Crystal record: Ag2CdSiS2Se2 (Fmm2)

The starting structure is a calculated one from the Open Quantum Materials Database.

How was it computed?
Structure relaxed by HSE06 in our DFT code. Relaxed separately: r2SCAN (our DFT code) and the machine-learned potential PET-OMAD-S.

Computing times, on virtual CPUs of a shared AMD EPYC server
Method | k-points | One run
HSE06 (our DFT code) | 5×5×5 | 2.9 min on 4 CPUs
HSE06 (VASP) | 3×3×3 | not given
r2SCAN (our DFT code) | 5×5×5 | 1.7 min on 1 CPU
r2SCAN+rVV10 (our DFT code) | 5×5×5 | 48 s on 1 CPU
PET-OMAD-S | n/a | under 1 s on 1 CPU
One run is the wall time to compute the 8-atom cell from scratch, at fixed geometry with those k-points, plus any analysis of its bands, orbitals and charges, which differs between methods. Semilocal runs correct the energies, forces and stresses of HSE06 (VASP) for a coarse k-mesh, and a single run's time leaves them out.

The formation energy's elemental references include the S8 molecule.

Where are the atoms?
{"space_group": "Fmm2 (No. 42)", "abc_angstrom": [7.959, 8.17, 11.893], "angles": [90, 90, 90], "sites": [["Si", "4a", 0, 0, 0.7334], ["S", "8d", 0.2834, 0, 0.1263], ["Se", "8c", 0, 0.2793, 0.3512], ["Ag", "8b", 0.25, 0.25, 0.4997], ["Cd", "4a", 0, 0, 0.2368]]}

What does the calculation predict?
Band gap (eV): HSE06 gives 1.53, r2SCAN gives 0.95
Formation energy (eV/atom): HSE06 gives −0.515, r2SCAN gives −0.505, PET-OMAD-S gives −0.384
Volume per atom (Å³): HSE06 gives 24.17, r2SCAN gives 23.94, PET-OMAD-S gives 23.19
Bulk modulus (GPa): PET-OMAD-S gives 60
Harmonic-mean electron mass (m_e): r2SCAN gives 0.164
Harmonic-mean hole mass (m_e): r2SCAN gives 0.72

In HSE06 the gap is indirect. Local-orbital PBEsol+D3 in the program GPAW disagrees on the band gap, giving 0.38 eV. PBEsol in our DFT code disagrees on the band gap, giving 0.48 eV.

What is known of its stability?
At 0 K, PBEsol in our DFT code finds no imaginary vibration at the zone centre.